Orthorhombic BaHfTi2O7 from first principles

BaHfTi2O7 was derived from BaZrTi2O7 (Imma; itself made from Y2Mo2O7 by substitution) by replacing Zr by Hf.

Method
Structure relaxed by r2SCAN in our DFT code. Also run on that structure: the hybrid B3LYP (VASP). Relaxed separately: PBEsol (VASP).

Computing times, on virtual CPUs of a shared Intel Xeon (Granite Rapids) server
Method | k-points | One run
r2SCAN (our DFT code) | 4×4×4 | 72 s on 1 CPU
r2SCAN (VASP) | 4×4×4 | not given
PBEsol (VASP) | 4×4×4 | not given
LAK (VASP) | 4×4×4 | not given
B3LYP (VASP) | 2×2×2 | not given
One run is the wall time to compute the 22-atom cell from scratch, at fixed geometry with those k-points, plus any analysis of its bands, orbitals and charges, which differs between methods.

A machine-learned potential finds that this structure, once disturbed, distorts and gains at least 110 meV per atom.

Properties
Property | r2SCAN | B3LYP | PBEsol
Band gap (eV) | 2.99 | 4.36 | 2.56
Formation energy (eV/atom) | −3.308 | n/a | −3.165
Volume per atom (Å³) | 12.32 | n/a | 12.11
Harmonic-mean electron mass (m_e) | 0.958 | n/a | 1.017

In r2SCAN the gap is direct; the valence edge is mainly O p; the conduction edge is mainly Ti d. In VASP, r2SCAN gives a harmonic-mean electron mass of 1.071 m_e.

Stability
At 0 K, the machine-learned potential SevenNet-0 finds it unstable, with imaginary vibration at the zone centre (down to 242i cm⁻¹).

Structure
The crystal is orthorhombic (Imma). Its primitive cell in POSCAR format:
BaHfTi2O7
1.0
-3.4472 3.697 5.3166
3.4472 -3.697 5.3166
3.4472 3.697 -5.3166
O Ti Hf Ba
14 4 2 2
Direct
0.1772 0.4272 0.75
0.8228 0.5728 0.25
0.8316 0.6574 0.7186
0.5612 0.887 0.2186
0.8316 0.113 0.1742
0.8063 0.0563 0.75
0.4474 0.6974 0.75
0.4388 0.6574 0.3258
0.4388 0.113 0.7814
0.5526 0.3026 0.25
0.1937 0.9437 0.25
0.1684 0.887 0.8258
0.5612 0.3426 0.6742
0.1684 0.3426 0.2814
0 0 0
0.5 0 0.5
0.5 0.5 0.5
0.5 0 0
0.5 0.5 0
0 0.5 0.5
0 0 0.5
0 0.5 0